Relaxed structures: TaSe5

Biaxial strain was applied to TaSe5 in the (100) plane. Positive strain is tensile. The atoms and the rest of the lattice relaxed, so that the only stress is the imposed one.

TaSe5 (Cmcm), relaxed in rVV10:
{"group": "Cmcm", "cell": {"a": 3.584, "b": 13.452, "c": 12.797}, "sites": [["Se", "4c", 0, 0.1528, 0.25], ["Se", "8f", 0, 0.295, 0.5631], ["Se", "8f", 0, 0.4208, 0.1564], ["Ta", "4c", 0, 0.2021, 0.75]]}

TaSe5 (Cmcm), relaxed in HSE06+D3(BJ):
{"group": "Cmcm", "cell": {"a": 3.443, "b": 13.025, "c": 12.311}, "sites": [["Se", "4c", 0, 0.1534, 0.25], ["Se", "8f", 0, 0.2937, 0.562], ["Se", "8f", 0, 0.4272, 0.1557], ["Ta", "4c", 0, 0.1985, 0.75]]}

TaSe5 (Cmcm), -1% biaxial strain in the (100) plane, relaxed in r2SCAN+D3(BJ):
{"group": "Cmcm", "cell": {"a": 3.532, "b": 13.311, "c": 12.419}, "sites": [["Se", "4c", 0, 0.1571, 0.25], ["Se", "8f", 0, 0.2925, 0.5635], ["Se", "8f", 0, 0.424, 0.1561], ["Ta", "4c", 0, 0.1988, 0.75]]}

TaSe5 (Cmcm), -1% biaxial strain in the (100) plane, relaxed in rVV10:
{"group": "Cmcm", "cell": {"a": 3.601, "b": 13.316, "c": 12.668}, "sites": [["Se", "4c", 0, 0.1533, 0.25], ["Se", "8f", 0, 0.2953, 0.5632], ["Se", "8f", 0, 0.4231, 0.1554], ["Ta", "4c", 0, 0.2004, 0.75]]}

TaSe5 (Cmcm), -1% biaxial strain in the (100) plane, relaxed in HSE06+D3(BJ):
{"group": "Cmcm", "cell": {"a": 3.457, "b": 12.892, "c": 12.188}, "sites": [["Se", "4c", 0, 0.1535, 0.25], ["Se", "8f", 0, 0.2941, 0.5621], ["Se", "8f", 0, 0.4293, 0.1546], ["Ta", "4c", 0, 0.1971, 0.75]]}

TaSe5 (Cmcm), -0.5% biaxial strain in the (100) plane, relaxed in r2SCAN+D3(BJ):
{"group": "Cmcm", "cell": {"a": 3.524, "b": 13.379, "c": 12.481}, "sites": [["Se", "4c", 0, 0.1571, 0.25], ["Se", "8f", 0, 0.2923, 0.5634], ["Se", "8f", 0, 0.423, 0.1565], ["Ta", "4c", 0, 0.1994, 0.75]]}

TaSe5 (Cmcm), -0.5% biaxial strain in the (100) plane, relaxed in rVV10:
{"group": "Cmcm", "cell": {"a": 3.592, "b": 13.383, "c": 12.732}, "sites": [["Se", "4c", 0, 0.153, 0.25], ["Se", "8f", 0, 0.2952, 0.5632], ["Se", "8f", 0, 0.422, 0.1559], ["Ta", "4c", 0, 0.2013, 0.75]]}

TaSe5 (Cmcm), -0.5% biaxial strain in the (100) plane, relaxed in HSE06+D3(BJ):
{"group": "Cmcm", "cell": {"a": 3.45, "b": 12.957, "c": 12.249}, "sites": [["Se", "4c", 0, 0.1535, 0.25], ["Se", "8f", 0, 0.2939, 0.5621], ["Se", "8f", 0, 0.4283, 0.1552], ["Ta", "4c", 0, 0.1978, 0.75]]}

TaSe5 (Cmcm), +0.5% biaxial strain in the (100) plane, relaxed in r2SCAN+D3(BJ):
{"group": "Cmcm", "cell": {"a": 3.51, "b": 13.513, "c": 12.607}, "sites": [["Se", "4c", 0, 0.1569, 0.25], ["Se", "8f", 0, 0.2919, 0.5633], ["Se", "8f", 0, 0.4207, 0.1575], ["Ta", "4c", 0, 0.2009, 0.75]]}

TaSe5 (Cmcm), +0.5% biaxial strain in the (100) plane, relaxed in rVV10:
{"group": "Cmcm", "cell": {"a": 3.575, "b": 13.518, "c": 12.86}, "sites": [["Se", "4c", 0, 0.1526, 0.25], ["Se", "8f", 0, 0.2949, 0.563], ["Se", "8f", 0, 0.4196, 0.1569], ["Ta", "4c", 0, 0.2029, 0.75]]}

TaSe5 (Cmcm), +0.5% biaxial strain in the (100) plane, relaxed in HSE06+D3(BJ):
{"group": "Cmcm", "cell": {"a": 3.437, "b": 13.087, "c": 12.372}, "sites": [["Se", "4c", 0, 0.1534, 0.25], ["Se", "8f", 0, 0.2935, 0.562], ["Se", "8f", 0, 0.4261, 0.1561], ["Ta", "4c", 0, 0.1992, 0.75]]}

TaSe5 (Cmcm), +1% biaxial strain in the (100) plane, relaxed in r2SCAN+D3(BJ):
{"group": "Cmcm", "cell": {"a": 3.503, "b": 13.58, "c": 12.67}, "sites": [["Se", "4c", 0, 0.1568, 0.25], ["Se", "8f", 0, 0.2918, 0.5632], ["Se", "8f", 0, 0.4195, 0.158], ["Ta", "4c", 0, 0.2016, 0.75]]}

TaSe5 (Cmcm), +1% biaxial strain in the (100) plane, relaxed in rVV10:
{"group": "Cmcm", "cell": {"a": 3.568, "b": 13.585, "c": 12.924}, "sites": [["Se", "4c", 0, 0.1525, 0.25], ["Se", "8f", 0, 0.2947, 0.563], ["Se", "8f", 0, 0.4185, 0.1574], ["Ta", "4c", 0, 0.2037, 0.75]]}

TaSe5 (Cmcm), +1% biaxial strain in the (100) plane, relaxed in HSE06+D3(BJ):
{"group": "Cmcm", "cell": {"a": 3.431, "b": 13.152, "c": 12.434}, "sites": [["Se", "4c", 0, 0.1534, 0.25], ["Se", "8f", 0, 0.2933, 0.562], ["Se", "8f", 0, 0.425, 0.1566], ["Ta", "4c", 0, 0.1998, 0.75]]}

TaSe5 (Cmcm), +1% biaxial strain in the (100) plane, other dimensions held, relaxed in r2SCAN+D3(BJ):
{"group": "Cmcm", "cell": {"a": 3.517, "b": 13.58, "c": 12.67}, "sites": [["Se", "4c", 0, 0.1574, 0.25], ["Se", "8f", 0, 0.2915, 0.5634], ["Se", "8f", 0, 0.4197, 0.158], ["Ta", "4c", 0, 0.2013, 0.75]]}

TaSe5 (Cmcm), +1% biaxial strain in the (100) plane, other dimensions held, relaxed in rVV10:
{"group": "Cmcm", "cell": {"a": 3.584, "b": 13.585, "c": 12.924}, "sites": [["Se", "4c", 0, 0.1532, 0.25], ["Se", "8f", 0, 0.2944, 0.5632], ["Se", "8f", 0, 0.4187, 0.1574], ["Ta", "4c", 0, 0.2033, 0.75]]}

TaSe5 (Cmcm), +1% biaxial strain in the (100) plane, other dimensions held, relaxed in HSE06+D3(BJ):
{"group": "Cmcm", "cell": {"a": 3.445, "b": 13.152, "c": 12.434}, "sites": [["Se", "4c", 0, 0.154, 0.25], ["Se", "8f", 0, 0.293, 0.562], ["Se", "8f", 0, 0.4252, 0.1566], ["Ta", "4c", 0, 0.1995, 0.75]]}
